Relaxed structures: Ta4MoRuC2N4

Biaxial strain was applied to Ta4MoRuC2N4 in the (001) plane. Positive strain is tensile. Indices refer to the conventional cell of the ordered crystal (Cm). The atoms and the rest of the lattice relaxed, so that the only stress is the imposed one.

Ta4MoRuC2N4 (Cm), relaxed in optPBE-vdW (VASP):
{"group": "Cm", "cell": {"a": 10.301, "b": 5.848, "c": 5.402, "beta": 119.88}, "sites": [["C", "4b", 0.4459, 0.2422, 0.0009], ["Mo", "2a", 0.0812, 0.5, 0.3357], ["N", "4b", 0.0579, 0.2589, 0.6258], ["N", "4b", 0.2544, 0.2618, 0.3923], ["Ru", "2a", 0.074, 0, 0.2694], ["Ta", "2a", 0.4135, 0, 0.6653], ["Ta", "2a", 0.4211, 0.5, 0.6695], ["Ta", "4b", 0.247, 0.2525, 0.0111]]}

Ta4MoRuC2N4 (Cm), relaxed in AM05 (SIESTA):
{"group": "Cm", "cell": {"a": 10.15, "b": 5.769, "c": 5.288, "beta": 119.49}, "sites": [["C", "4b", 0.4489, 0.2443, 0.0038], ["Mo", "2a", 0.0824, 0.5, 0.3348], ["N", "4b", 0.0568, 0.2544, 0.6186], ["N", "4b", 0.2539, 0.2594, 0.3929], ["Ru", "2a", 0.0718, 0, 0.2856], ["Ta", "2a", 0.4141, 0, 0.6643], ["Ta", "2a", 0.4198, 0.5, 0.6691], ["Ta", "4b", 0.2464, 0.2516, 0.0077]]}

Ta4MoRuC2N4 (Cm), +0.5% biaxial strain in the (001) plane, relaxed in r2SCAN (VASP):
{"group": "Cm", "cell": {"a": 10.28, "b": 5.842, "c": 5.371, "beta": 120.24}, "sites": [["C", "4b", 0.4449, 0.2415, 0.0006], ["Mo", "2a", 0.081, 0.5, 0.3364], ["N", "4b", 0.0576, 0.26, 0.6274], ["N", "4b", 0.2546, 0.2626, 0.3924], ["Ru", "2a", 0.0748, 0, 0.264], ["Ta", "2a", 0.4136, 0, 0.6651], ["Ta", "2a", 0.4213, 0.5, 0.6696], ["Ta", "4b", 0.2474, 0.253, 0.0121]]}

Ta4MoRuC2N4 (Cm), +0.5% biaxial strain in the (001) plane, relaxed in PBEsol (VASP):
{"group": "Cm", "cell": {"a": 10.202, "b": 5.796, "c": 5.282, "beta": 119.74}, "sites": [["C", "4b", 0.4491, 0.2444, 0.0051], ["Mo", "2a", 0.0826, 0.5, 0.3358], ["N", "4b", 0.0562, 0.255, 0.6181], ["N", "4b", 0.2534, 0.2594, 0.3926], ["Ru", "2a", 0.0725, 0, 0.2846], ["Ta", "2a", 0.4141, 0, 0.6645], ["Ta", "2a", 0.4198, 0.5, 0.6688], ["Ta", "4b", 0.2467, 0.2519, 0.0072]]}

Ta4MoRuC2N4 (Cm), +0.5% biaxial strain in the (001) plane, relaxed in optPBE-vdW (VASP):
{"group": "Cm", "cell": {"a": 10.353, "b": 5.877, "c": 5.393, "beta": 120.13}, "sites": [["C", "4b", 0.4457, 0.2421, 0.0014], ["Mo", "2a", 0.0813, 0.5, 0.3362], ["N", "4b", 0.0573, 0.2593, 0.6259], ["N", "4b", 0.2544, 0.2622, 0.392], ["Ru", "2a", 0.0746, 0, 0.2691], ["Ta", "2a", 0.4136, 0, 0.6654], ["Ta", "2a", 0.4211, 0.5, 0.6695], ["Ta", "4b", 0.2473, 0.2527, 0.0106]]}

Ta4MoRuC2N4 (Cm), +0.5% biaxial strain in the (001) plane, relaxed in AM05 (SIESTA):
{"group": "Cm", "cell": {"a": 10.202, "b": 5.798, "c": 5.276, "beta": 119.73}, "sites": [["C", "4b", 0.4487, 0.2443, 0.0043], ["Mo", "2a", 0.0826, 0.5, 0.3353], ["N", "4b", 0.0562, 0.2546, 0.6183], ["N", "4b", 0.254, 0.2596, 0.3928], ["Ru", "2a", 0.0719, 0, 0.2862], ["Ta", "2a", 0.4143, 0, 0.6642], ["Ta", "2a", 0.4199, 0.5, 0.6692], ["Ta", "4b", 0.2467, 0.2518, 0.0071]]}

Ta4MoRuC2N4 (Cm), +1% biaxial strain in the (001) plane, relaxed in r2SCAN (VASP):
{"group": "Cm", "cell": {"a": 10.331, "b": 5.871, "c": 5.363, "beta": 120.49}, "sites": [["C", "4b", 0.4449, 0.2414, 0.0011], ["Mo", "2a", 0.081, 0.5, 0.3368], ["N", "4b", 0.0571, 0.2604, 0.6274], ["N", "4b", 0.2547, 0.263, 0.3921], ["Ru", "2a", 0.0753, 0, 0.2638], ["Ta", "2a", 0.4137, 0, 0.6652], ["Ta", "2a", 0.4213, 0.5, 0.6697], ["Ta", "4b", 0.2477, 0.2532, 0.0117]]}

Ta4MoRuC2N4 (Cm), +1% biaxial strain in the (001) plane, relaxed in PBEsol (VASP):
{"group": "Cm", "cell": {"a": 10.252, "b": 5.825, "c": 5.266, "beta": 119.94}, "sites": [["C", "4b", 0.4491, 0.2442, 0.0057], ["Mo", "2a", 0.0829, 0.5, 0.3364], ["N", "4b", 0.0558, 0.2548, 0.6174], ["N", "4b", 0.2538, 0.26, 0.3927], ["Ru", "2a", 0.0714, 0, 0.2858], ["Ta", "2a", 0.4142, 0, 0.6637], ["Ta", "2a", 0.42, 0.5, 0.6692], ["Ta", "4b", 0.2471, 0.2518, 0.0067]]}

Ta4MoRuC2N4 (Cm), +1% biaxial strain in the (001) plane, relaxed in optPBE-vdW (VASP):
{"group": "Cm", "cell": {"a": 10.404, "b": 5.906, "c": 5.384, "beta": 120.37}, "sites": [["C", "4b", 0.4456, 0.2421, 0.002], ["Mo", "2a", 0.0813, 0.5, 0.3366], ["N", "4b", 0.0567, 0.2596, 0.6259], ["N", "4b", 0.2545, 0.2625, 0.3916], ["Ru", "2a", 0.0751, 0, 0.269], ["Ta", "2a", 0.4137, 0, 0.6654], ["Ta", "2a", 0.4211, 0.5, 0.6696], ["Ta", "4b", 0.2476, 0.2529, 0.0101]]}

Ta4MoRuC2N4 (Cm), +1% biaxial strain in the (001) plane, relaxed in AM05 (SIESTA):
{"group": "Cm", "cell": {"a": 10.253, "b": 5.827, "c": 5.26, "beta": 119.94}, "sites": [["C", "4b", 0.4487, 0.2442, 0.0049], ["Mo", "2a", 0.0829, 0.5, 0.3359], ["N", "4b", 0.0558, 0.2546, 0.6177], ["N", "4b", 0.2543, 0.2601, 0.3928], ["Ru", "2a", 0.0711, 0, 0.2874], ["Ta", "2a", 0.4144, 0, 0.6636], ["Ta", "2a", 0.4201, 0.5, 0.6694], ["Ta", "4b", 0.247, 0.2518, 0.0065]]}

Ta4MoRuC2N4 (Cm), +1.5% biaxial strain in the (001) plane, relaxed in r2SCAN (VASP) (doubtful: the cells may differ in a second way, such as a distortion that only some of them made, so their differences needn't come from the stated change):
{"group": "Cm", "cell": {"a": 10.382, "b": 5.9, "c": 5.265, "beta": 119.96}, "sites": [["C", "4b", 0.4472, 0.2388, 0.004], ["Mo", "2a", 0.0859, 0.5, 0.3365], ["N", "4b", 0.0577, 0.2557, 0.618], ["N", "4b", 0.2598, 0.2659, 0.3938], ["Ru", "2a", 0.051, 0, 0.2885], ["Ta", "2a", 0.4138, 0, 0.6565], ["Ta", "2a", 0.4228, 0.5, 0.6737], ["Ta", "4b", 0.2486, 0.2506, 0.0066]]}

Ta4MoRuC2N4 (Cm), +1.5% biaxial strain in the (001) plane, relaxed in PBEsol (VASP):
{"group": "Cm", "cell": {"a": 10.303, "b": 5.854, "c": 5.238, "beta": 120.0}, "sites": [["C", "4b", 0.4492, 0.2433, 0.0065], ["Mo", "2a", 0.084, 0.5, 0.3369], ["N", "4b", 0.0557, 0.2538, 0.6152], ["N", "4b", 0.2552, 0.2614, 0.3934], ["Ru", "2a", 0.0663, 0, 0.2899], ["Ta", "2a", 0.4142, 0, 0.6612], ["Ta", "2a", 0.4206, 0.5, 0.6706], ["Ta", "4b", 0.2474, 0.2512, 0.0056]]}

Ta4MoRuC2N4 (Cm), +1.5% biaxial strain in the (001) plane, relaxed in optPBE-vdW (VASP) (doubtful: the cells may differ in a second way, such as a distortion that only some of them made, so their differences needn't come from the stated change):
{"group": "Cm", "cell": {"a": 10.455, "b": 5.935, "c": 5.299, "beta": 119.94}, "sites": [["C", "4b", 0.4473, 0.2391, 0.004], ["Mo", "2a", 0.0858, 0.5, 0.3362], ["N", "4b", 0.0575, 0.256, 0.6177], ["N", "4b", 0.2596, 0.2661, 0.3935], ["Ru", "2a", 0.052, 0, 0.2906], ["Ta", "2a", 0.4133, 0, 0.6565], ["Ta", "2a", 0.423, 0.5, 0.6742], ["Ta", "4b", 0.2485, 0.2502, 0.006]]}

Ta4MoRuC2N4 (Cm), +1.5% biaxial strain in the (001) plane, relaxed in AM05 (SIESTA):
{"group": "Cm", "cell": {"a": 10.303, "b": 5.855, "c": 5.239, "beta": 120.07}, "sites": [["C", "4b", 0.4487, 0.2436, 0.0055], ["Mo", "2a", 0.0836, 0.5, 0.3363], ["N", "4b", 0.0555, 0.254, 0.6162], ["N", "4b", 0.2553, 0.2612, 0.3932], ["Ru", "2a", 0.0678, 0, 0.2903], ["Ta", "2a", 0.4143, 0, 0.6618], ["Ta", "2a", 0.4204, 0.5, 0.6704], ["Ta", "4b", 0.2474, 0.2512, 0.0057]]}

Ta4MoRuC2N4 (Cm), +1.5% biaxial strain in the (001) plane, other dimensions held, relaxed in r2SCAN (VASP):
{"group": "Cm", "cell": {"a": 10.382, "b": 5.9, "c": 5.4, "beta": 120.36}, "sites": [["C", "4b", 0.444, 0.2409, 0.0006], ["Mo", "2a", 0.0808, 0.5, 0.3367], ["N", "4b", 0.0575, 0.2617, 0.6303], ["N", "4b", 0.2552, 0.2637, 0.3918], ["Ru", "2a", 0.0759, 0, 0.2582], ["Ta", "2a", 0.4137, 0, 0.6655], ["Ta", "2a", 0.4214, 0.5, 0.6697], ["Ta", "4b", 0.2474, 0.2533, 0.0122]]}

Ta4MoRuC2N4 (Cm), +1.5% biaxial strain in the (001) plane, other dimensions held, relaxed in PBEsol (VASP):
{"group": "Cm", "cell": {"a": 10.303, "b": 5.854, "c": 5.313, "beta": 119.88}, "sites": [["C", "4b", 0.4481, 0.2438, 0.0049], ["Mo", "2a", 0.0825, 0.5, 0.3366], ["N", "4b", 0.0562, 0.2576, 0.6215], ["N", "4b", 0.2539, 0.2609, 0.3919], ["Ru", "2a", 0.0732, 0, 0.2778], ["Ta", "2a", 0.4139, 0, 0.6648], ["Ta", "2a", 0.4203, 0.5, 0.6687], ["Ta", "4b", 0.2468, 0.2524, 0.0077]]}

Ta4MoRuC2N4 (Cm), +1.5% biaxial strain in the (001) plane, other dimensions held, relaxed in optPBE-vdW (VASP):
{"group": "Cm", "cell": {"a": 10.456, "b": 5.935, "c": 5.423, "beta": 120.25}, "sites": [["C", "4b", 0.4446, 0.2415, 0.0013], ["Mo", "2a", 0.0809, 0.5, 0.3365], ["N", "4b", 0.0572, 0.2614, 0.6292], ["N", "4b", 0.2551, 0.2634, 0.3914], ["Ru", "2a", 0.0761, 0, 0.2623], ["Ta", "2a", 0.4135, 0, 0.6659], ["Ta", "2a", 0.4212, 0.5, 0.6696], ["Ta", "4b", 0.2473, 0.2531, 0.0109]]}

Ta4MoRuC2N4 (Cm), +1.5% biaxial strain in the (001) plane, other dimensions held, relaxed in AM05 (SIESTA):
{"group": "Cm", "cell": {"a": 10.304, "b": 5.855, "c": 5.306, "beta": 119.86}, "sites": [["C", "4b", 0.4478, 0.2438, 0.0043], ["Mo", "2a", 0.0825, 0.5, 0.336], ["N", "4b", 0.0562, 0.2569, 0.6214], ["N", "4b", 0.2545, 0.261, 0.392], ["Ru", "2a", 0.0723, 0, 0.2803], ["Ta", "2a", 0.4142, 0, 0.6646], ["Ta", "2a", 0.4203, 0.5, 0.669], ["Ta", "4b", 0.2468, 0.2522, 0.0074]]}
